Cubic RhPtAgAl from first principles

This crystal was modelled from RuPtNiAl (F-43m; itself made from RuNiAl2 by substitution) by replacing Ni by Ag, then replacing Ru by Rh.

How was it computed?
The geometry is from r2SCAN (our DFT code, 500 eV cutoff) under symmetry constraints. Single-point runs followed with PBEsol+SOC (VASP). Values from the hybrid HSE06 (our DFT code) and PBEsol (our DFT code) follow a separate relaxation.

Computing times, on virtual CPUs of a shared AMD EPYC server
Method | k-points | One run
r2SCAN (our DFT code) | 10×10×10 | 31 s on 1 CPU
r2SCAN (GPAW) | 10×10×10 | not given
PBEsol (our DFT code) | 10×10×10 | 23 s on 1 CPU
PBEsol+SOC (VASP) | 10×10×10 | not given
LAK (VASP) | 10×10×10 | not given
r2SCAN-L (VASP) | 10×10×10 | not given
HSE06 (our DFT code) | 8×8×8 | 42 s on 4 CPUs
RPA@PBEsol (VASP) | n/a | not given
PBEsol+DMFT (w2dynamics) | 16×16×16 | not given
One run is the wall time to compute the 4-atom cell from scratch, at fixed geometry with those k-points, plus any analysis of its bands, orbitals and charges, which differs between methods. The RPA's time for a cell covers about twenty starts of its program, on the primitive cell and several k-meshes, which count as one run. DMFT's k-points and times are for primitive cells, which can have fewer atoms, and one run covers its bands and all the iterations of its loop.

A machine-learned potential finds that this structure, once disturbed, distorts and gains at least 99 meV per atom. The Fermi velocity is from interpolated bands, which at times puts it 10 to 20% too low. HSE06 tends to make a metal's bands too wide and its moments too large, so a GGA is often nearer to measurement. The density of states is a broadened average over interpolated bands, and can be 20% or more from the value at the Fermi level itself.

Where are the atoms?
{"space_group": "F-43m (No. 216)", "abc_angstrom": [6.227, 6.227, 6.227], "angles": [90, 90, 90], "sites": [["Al", "4c", 0.25, 0.25, 0.25], ["Ag", "4a", 0, 0, 0], ["Rh", "4b", 0, 0, 0.5], ["Pt", "4d", 0.25, 0.25, 0.75]]}

What does the calculation predict?
Property | r2SCAN | HSE06 | PBEsol | PBEsol+SOC
Formation energy (eV/atom) | −0.252 | −0.334 | −0.248 | n/a
Volume per atom (Å³) | 15.09 | 15.04 | 14.87 | n/a
Density of states at E_F (states/eV per atom) | 0.56 | 0.39 | 0.65 | 0.68
Highest phonon at Γ (cm⁻¹) | n/a | 208 | 217 | n/a
Mean Fermi velocity (10⁵ m/s) | 4.7 | 6.5 | 4.1 | n/a

It has no band gap in r2SCAN, and the states at the Fermi level are mainly Rh d and Pt d. It has none in HSE06 either. Dynamical mean-field theory (PBEsol+DMFT in w2dynamics; U = 4.5 eV and J = 0.67 eV on Rh d) describes the paramagnet at 600 K. Such results depend on U and J. The paramagnet is a Fermi liquid. It has a mass enhancement of 1.1 and no large unscreened d moment.

What is known of its stability?
At 0 K, PBEsol finds it unstable against strain. The RPA's numerical error is about 5 meV per atom in a crystal with a clear gap and 15 in one without (40 in a magnetic metal), or at times three times that, so it doesn't resolve smaller differences. In RPA@PBEsol (VASP), at the r2SCAN geometry and so with some strain energy, this crystal's formation energy from the elements is −0.243 eV/atom.